TaAu4Ag (P4/mmm)

TaAu4Ag was derived from NbAu4Ag (P4/mmm) by replacing Nb by Ta.

Method
Structure relaxed by r2SCAN in the program VASP. Relaxed separately: PBEsol (VASP), the machine-learned potential PET-MAD-S 1.6 and GAM (VASP).

Computing times, on virtual CPUs of a shared AMD EPYC server
Method | k-points | One run
r2SCAN (VASP) | 12×12×3 | not given
r2SCAN (GPAW) | 12×12×3 | 1.8 min on 6 CPUs
PBEsol (VASP) | 12×12×3 | not given
GAM (VASP) | 12×12×3 | not given
TPSS (VASP) | 12×12×3 | not given
PET-MAD-S 1.6 | n/a | under 1 s on 1 CPU
One run is the wall time to compute the 6-atom cell from scratch, at fixed geometry with those k-points, plus any analysis of its bands, orbitals and charges, which differs between methods.

GAM is a nonseparable gradient functional of the Minnesota family, made for molecules, including those with transition metals. The density of states is a broadened average over interpolated bands, and can be 20% or more from the value at the Fermi level itself.

Properties
Formation energy (eV/atom): r2SCAN gives −0.078, PBEsol gives −0.087, PET-MAD-S 1.6 gives −0.077, GAM gives 0.054
Volume per atom (Å³): r2SCAN gives 17.46, PBEsol gives 16.92, PET-MAD-S 1.6 gives 17.60, GAM gives 18.45
Bulk modulus (GPa): PET-MAD-S 1.6 gives 127
Density of states within 0.4 eV of E_F (states/eV per atom): r2SCAN gives 0.41, PBEsol gives 0.43, GAM gives 0.48

It has no band gap in r2SCAN, and the states at the Fermi level are mainly Ta d and Au d.

Stability
At 0 K, PET-MAD-S 1.6 finds no imaginary vibration in a supercell of 24 atoms.

Structure
data_TaAu4Ag
_symmetry_space_group_name_H-M 'P4/mmm'
_symmetry_Int_Tables_number 123
_cell_length_a 2.938
_cell_length_b 2.938
_cell_length_c 12.14
_cell_angle_alpha 90
_cell_angle_beta 90
_cell_angle_gamma 90
loop_
_atom_site_label
_atom_site_fract_x
_atom_site_fract_y
_atom_site_fract_z
Ta1 0 0 0
Ag1 0.5 0.5 0.5
Au1 0 0 0.3341
Au2 0.5 0.5 0.1614